Relaxed structures: HfWN2

In HfWN2, one N atom in 16 (next to 4 Hf and 2 W) was replaced by C or S. All runs used one cell of 32 atoms, in which the atoms and the lattice relaxed.

HfWN2 (Pmm2), relaxed in PBEsol (VASP):
{"group": "Pmm2", "cell": {"a": 2.868, "b": 2.933, "c": 5.096}, "sites": [["Hf", "1d", 0.5, 0.5, 0.5004], ["N", "1a", 0, 0, 0.3218], ["N", "1b", 0, 0.5, 0.8406], ["W", "1c", 0.5, 0, 0.0039]]}

C substituting for N (next to 4 Hf and 2 W) in HfWN2 (Pmm2), 1 in 16, relaxed in PBEsol (VASP):
{"group": "Fmm2", "cell": {"a": 11.462, "b": 11.734, "c": 10.232}, "sites": [["C", "4a", 0, 0, 0.8422], ["Hf", "16e", 0.1249, 0.1252, 0.7496], ["Hf", "16e", 0.1251, 0.125, 0.2498], ["N", "4a", 0, 0, 0.3392], ["N", "8b", 0.25, 0.25, 0.3401], ["N", "8c", 0, 0.1252, 0.5792], ["N", "8c", 0, 0.1256, 0.0803], ["N", "8c", 0, 0.2492, 0.3395], ["N", "8d", 0.2495, 0, 0.3398], ["N", "16e", 0.2499, 0.1253, 0.579], ["W", "8d", 0.1244, 0, 0.9971], ["W", "8d", 0.125, 0, 0.4978], ["W", "16e", 0.1249, 0.2498, 0.4977]]}

S substituting for N (next to 4 Hf and 2 W) in HfWN2 (Pmm2), 1 in 16, relaxed in PBEsol (VASP):
{"group": "Fmm2", "cell": {"a": 11.578, "b": 11.837, "c": 10.281}, "sites": [["Hf", "16e", 0.1239, 0.1242, 0.2516], ["Hf", "16e", 0.13, 0.1311, 0.7445], ["N", "4a", 0, 0, 0.3411], ["N", "8b", 0.25, 0.25, 0.3408], ["N", "8c", 0, 0.1235, 0.0824], ["N", "8c", 0, 0.127, 0.5782], ["N", "8c", 0, 0.2494, 0.338], ["N", "8d", 0.2481, 0, 0.34], ["N", "16e", 0.2498, 0.1266, 0.5788], ["S", "4a", 0, 0, 0.8371], ["W", "8d", 0.1242, 0, 0.4979], ["W", "8d", 0.1303, 0, 0.0059], ["W", "16e", 0.1244, 0.2488, 0.9972]]}
